Relaxed structures: SrMg2Zn9

One point defect at a time was put into SrMg2Zn9: Zn-on-Mg antisite; He interstitial. The perfect cell has 36 atoms. Its lattice was held, and the atoms relaxed.

SrMg2Zn9 (C2/m), relaxed in r2SCAN:
{"group": "C2/m", "cell": {"a": 9.193, "b": 5.308, "c": 8.918, "beta": 110.1}, "sites": [["Mg", "4i", 0.1434, 0, 0.4299], ["Sr", "2a", 0, 0, 0], ["Zn", "2d", 0, 0.5, 0.5], ["Zn", "4i", 0.0886, 0.5, 0.2577], ["Zn", "4i", 0.1664, 0.5, 0.9991], ["Zn", "8j", 0.1657, 0.2462, 0.7426]]}

SrMg2Zn9 (C2/m), relaxed in PBEsol:
{"group": "C2/m", "cell": {"a": 9.143, "b": 5.279, "c": 8.866, "beta": 110.11}, "sites": [["Mg", "4i", 0.1428, 0, 0.4284], ["Sr", "2a", 0, 0, 0], ["Zn", "2d", 0, 0.5, 0.5], ["Zn", "4i", 0.0886, 0.5, 0.2575], ["Zn", "4i", 0.1663, 0.5, 0.9989], ["Zn", "8j", 0.1658, 0.246, 0.7427]]}

A neutral Zn-on-Mg antisite in SrMg2Zn9 (C2/m), 36-atom cell, relaxed in r2SCAN:
36
Lattice="2.6539 1.5322 8.3751 -7.9617 -4.5967 0 0 -9.1934 0" pbc="T T T"
Zn -2.652 -7.661 0.003
Zn -5.309 -6.128 0.016
Zn 0.001 -6.13 0.016
Zn -5.31 -3.066 0.001
Zn 0.001 -3.063 0.003
Zn -2.653 -1.532 0.003
Sr -0.001 -0.001 0.013
Zn -6.624 -11.51 2.172
Zn -2.647 -9.174 2.162
Zn -6.653 -6.899 2.175
Zn -3.949 -6.907 2.17
Zn -1.34 -6.909 2.175
Zn -5.318 -4.579 2.172
Zn 0.006 -4.563 2.17
Zn -4.012 -2.316 2.16
Zn -1.307 -2.302 2.162
Zn -0.006 -0.003 3.41
Mg -5.307 -9.193 3.62
Mg -2.654 -4.596 3.62
Zn -5.281 -6.144 4.199
Zn 0 -6.098 4.199
Zn -2.682 -1.548 4.19
Mg -2.608 -7.688 4.769
Mg -5.352 -3.09 4.774
Mg 0 -3.011 4.769
Zn -3.993 -9.943 6.225
Zn -5.318 -7.683 6.226
Zn -0.001 -7.694 6.2
Zn -1.351 -5.361 6.226
Zn 1.351 -5.362 6.226
Zn -3.968 -5.343 6.226
Zn -2.645 -3.083 6.225
Zn 1.298 -0.751 6.2
Zn -1.297 -0.749 6.19
Sr -2.653 -7.661 8.373
Sr 0.001 -3.063 8.373

A neutral Zn-on-Mg antisite in SrMg2Zn9 (C2/m), 36-atom cell, relaxed in PBEsol:
36
Lattice="2.6394 1.5238 8.3258 -7.9181 -4.5715 0 0 -9.1431 0" pbc="T T T"
Zn -2.638 -7.62 0
Zn -5.279 -6.094 0.018
Zn 0.001 -6.097 0.018
Zn 0 -3.046 0
Zn -2.638 -1.523 0.003
Sr -0.001 -0.001 0.018
Zn -2.63 -9.123 2.148
Zn -3.99 -2.304 2.144
Zn -1.298 -2.288 2.148
Zn -6.588 -11.449 2.158
Zn -6.62 -6.859 2.16
Zn -3.927 -6.869 2.154
Zn -1.332 -6.875 2.16
Zn -5.291 -4.552 2.158
Zn 0.006 -4.538 2.154
Zn -0.005 -0.003 3.402
Mg -5.278 -9.143 3.584
Mg -2.639 -4.571 3.584
Zn -5.254 -6.109 4.174
Zn 0.001 -6.067 4.174
Zn -2.666 -1.539 4.164
Mg -2.593 -7.646 4.75
Mg -5.324 -3.074 4.757
Mg 0 -2.994 4.75
Zn -3.974 -9.889 6.189
Zn -0.001 -7.652 6.165
Zn -5.287 -7.642 6.19
Zn -3.944 -5.314 6.191
Zn -1.344 -5.329 6.19
Zn 1.344 -5.33 6.191
Zn -2.633 -3.068 6.189
Zn -1.29 -0.745 6.155
Zn 1.291 -0.747 6.165
Sr -2.638 -7.619 8.323
Sr 0.001 -3.047 8.323
Zn -2.642 -1.525 8.324

A neutral He interstitial in SrMg2Zn9 (C2/m), 36-atom cell, relaxed in r2SCAN:
37
Lattice="2.6539 1.5322 8.3751 -7.9617 -4.5967 0 0 -9.1934 0" pbc="T T T"
Zn -5.339 -12.252 0.005
Zn -7.958 -7.609 0.009
Zn -2.627 -7.649 0.009
Zn -5.335 -6.09 0.015
Zn 0 -6.136 0.015
Zn -2.618 -10.682 0.063
He 0.006 -9.166 1.813
Zn -3.978 -6.874 2.15
Zn 0 -4.569 2.15
Zn -3.983 -11.47 2.155
Zn -6.563 -11.416 2.157
Zn -2.726 -9.124 2.189
Zn -6.633 -6.958 2.171
Zn -1.402 -6.826 2.17
Zn -5.227 -4.537 2.157
Zn -1.323 -2.361 2.19
Mg -5.308 -9.164 3.597
Mg -2.65 -4.576 3.597
Mg -0.012 -9.179 3.855
Zn -2.594 -10.668 4.184
Zn 0.003 -6.185 4.173
Zn -5.375 -6.063 4.174
Mg -5.303 -12.232 4.678
Mg -2.66 -7.633 4.77
Mg 0 -3.049 4.771
Zn -3.999 -9.901 6.18
Zn -5.305 -7.65 6.221
Zn -3.942 -5.347 6.179
Zn -1.336 -5.33 6.221
Zn 1.339 -5.302 6.179
Zn -2.633 -3.074 6.181
Zn -1.321 -9.933 6.299
Zn -0.035 -7.659 6.258
Zn 1.291 -0.762 6.259
Sr -5.303 -12.231 8.058
Sr -2.655 -7.636 8.365
Sr 0.001 -3.043 8.365

A neutral He interstitial in SrMg2Zn9 (C2/m), 36-atom cell, relaxed in PBEsol:
37
Lattice="2.6394 1.5238 8.3258 -7.9181 -4.5715 0 0 -9.1431 0" pbc="T T T"
Zn -5.309 -12.185 0.003
Zn -7.913 -7.567 0.007
Zn -2.612 -7.606 0.007
Zn -5.306 -6.057 0.018
Zn -0.001 -6.103 0.017
Zn -2.602 -10.622 0.064
He 0 -9.12 1.779
Zn -6.533 -11.365 2.144
Zn -3.963 -11.408 2.139
Zn -3.955 -6.836 2.135
Zn -5.211 -4.511 2.144
Zn 0 -4.544 2.135
Zn -2.703 -9.072 2.176
Zn -6.601 -6.913 2.158
Zn -1.39 -6.797 2.157
Zn -1.311 -2.341 2.176
Mg -5.28 -9.114 3.563
Mg -2.635 -4.552 3.563
Mg -0.011 -9.126 3.821
Zn -2.586 -10.612 4.161
Zn 0.002 -6.142 4.152
Zn -5.338 -6.035 4.152
Mg -5.27 -12.162 4.658
Mg -2.648 -7.59 4.756
Mg 0.001 -3.035 4.756
Zn -3.977 -9.846 6.148
Zn -3.92 -5.316 6.146
Zn 1.334 -5.273 6.146
Zn -2.617 -3.058 6.148
Zn -5.277 -7.609 6.189
Zn -0.034 -7.618 6.223
Zn -1.331 -5.302 6.189
Zn 1.284 -0.757 6.223
Zn -1.312 -9.877 6.264
Sr -5.273 -12.163 8.001
Sr -2.64 -7.595 8.319
Sr 0 -3.025 8.319
